Relaxed structures: GeO2

Biaxial strain was applied to GeO2 in the (001) plane. Positive strain is tensile. The atoms and the rest of the lattice relaxed, so that the only stress is the imposed one.

GeO2 (P42/mnm), +0.5% biaxial strain in the (001) plane, relaxed in PBE (VASP):
{"group": "P4_2/mnm", "cell": {"a": 4.509, "c": 2.899}, "sites": [["Ge", "2a", 0, 0, 0], ["O", "4f", 0.1925, 0.8075, 0.5]]}

GeO2 (P42/mnm), +1% biaxial strain in the (001) plane, relaxed in PBE (VASP):
{"group": "P4_2/mnm", "cell": {"a": 4.531, "c": 2.891}, "sites": [["Ge", "2a", 0, 0, 0], ["O", "4f", 0.192, 0.808, 0.5]]}

GeO2 (P42/mnm), +1.5% biaxial strain in the (001) plane, other dimensions held, relaxed in PBE (VASP):
{"group": "P4_2/mnm", "cell": {"a": 4.553, "c": 2.908}, "sites": [["Ge", "2a", 0, 0, 0], ["O", "4f", 0.1914, 0.8086, 0.5]]}
